Relaxed structures: MoSiC2

In MoSiC2, one Si atom in 12 (site 3 of 3) was replaced by Ga or Sb. All runs used one cell of 48 atoms, in which the atoms and the lattice relaxed.

MoSiC2 (P3m1), relaxed in PBEsol (VASP):
{"group": "P3m1", "cell": {"a": 3.098, "c": 16.487}, "sites": [["C", "1a", 0, 0, 0.3063], ["C", "1a", 0, 0, 0.9444], ["C", "1b", "1/3", "2/3", 0.1236], ["C", "1b", "1/3", "2/3", 0.6104], ["C", "1c", "2/3", "1/3", 0.4586], ["C", "1c", "2/3", "1/3", 0.7939], ["Mo", "1a", 0, 0, 0.1789], ["Mo", "1b", "1/3", "2/3", 0.0058], ["Mo", "1c", "2/3", "1/3", 0.6668], ["Si", "1a", 0, 0, 0.8294], ["Si", "1b", "1/3", "2/3", 0.4946], ["Si", "1c", "2/3", "1/3", 0.3412]]}

Ga substituting for Si (site 3 of 3) in MoSiC2 (P3m1), 1 in 12, relaxed in PBEsol (VASP):
{"group": "P3m1", "cell": {"a": 6.228, "c": 16.445}, "sites": [["C", "1a", 0, 0, 0.371], ["C", "1a", 0, 0, 0.8837], ["C", "1b", "1/3", "2/3", 0.2056], ["C", "1b", "1/3", "2/3", 0.5441], ["C", "1c", "2/3", "1/3", 0.0531], ["C", "1c", "2/3", "1/3", 0.697], ["C", "3d", 0.009, 0.5045, 0.8726], ["C", "3d", 0.0112, 0.5056, 0.3919], ["C", "3d", 0.1663, 0.3326, 0.6945], ["C", "3d", 0.1703, 0.3407, 0.0555], ["C", "3d", 0.3334, 0.1667, 0.2059], ["C", "3d", 0.3451, 0.1726, 0.5425], ["Ga", "1a", 0, 0, 0.5041], ["Mo", "1a", 0, 0, 0.0001], ["Mo", "1b", "1/3", "2/3", 0.3332], ["Mo", "1c", "2/3", "1/3", 0.8244], ["Mo", "3d", 0.0005, 0.5002, 0.9919], ["Mo", "3d", 0.1609, 0.3217, 0.8213], ["Mo", "3d", 0.3517, 0.1758, 0.333], ["Si", "1b", "1/3", "2/3", 0.6599], ["Si", "1c", "2/3", "1/3", 0.1692], ["Si", "3d", 0.1673, 0.3346, 0.1705], ["Si", "3d", 0.3342, 0.1671, 0.6584], ["Si", "3d", 0.5002, 0.0005, 0.5083]]}

Sb substituting for Si (site 3 of 3) in MoSiC2 (P3m1), 1 in 12, relaxed in PBEsol (VASP):
{"group": "P3m1", "cell": {"a": 6.22, "c": 16.617}, "sites": [["C", "1a", 0, 0, 0.3691], ["C", "1a", 0, 0, 0.8839], ["C", "1b", "1/3", "2/3", 0.2052], ["C", "1b", "1/3", "2/3", 0.5454], ["C", "1c", "2/3", "1/3", 0.0524], ["C", "1c", "2/3", "1/3", 0.6979], ["C", "3d", 0.0085, 0.5042, 0.875], ["C", "3d", 0.0105, 0.5053, 0.3928], ["C", "3d", 0.1668, 0.3336, 0.6954], ["C", "3d", 0.1699, 0.3399, 0.0549], ["C", "3d", 0.3331, 0.1666, 0.2025], ["C", "3d", 0.3542, 0.1771, 0.5466], ["Mo", "1a", 0, 0, 0.9994], ["Mo", "1b", "1/3", "2/3", 0.3334], ["Mo", "1c", "2/3", "1/3", 0.8258], ["Mo", "3d", 0.0005, 0.5002, 0.9922], ["Mo", "3d", 0.1618, 0.3235, 0.8225], ["Mo", "3d", 0.3642, 0.1821, 0.3276], ["Sb", "1a", 0, 0, 0.4964], ["Si", "1b", "1/3", "2/3", 0.6613], ["Si", "1c", "2/3", "1/3", 0.1678], ["Si", "3d", 0.0025, 0.5012, 0.5069], ["Si", "3d", 0.1678, 0.3357, 0.169], ["Si", "3d", 0.3347, 0.1673, 0.6634]]}
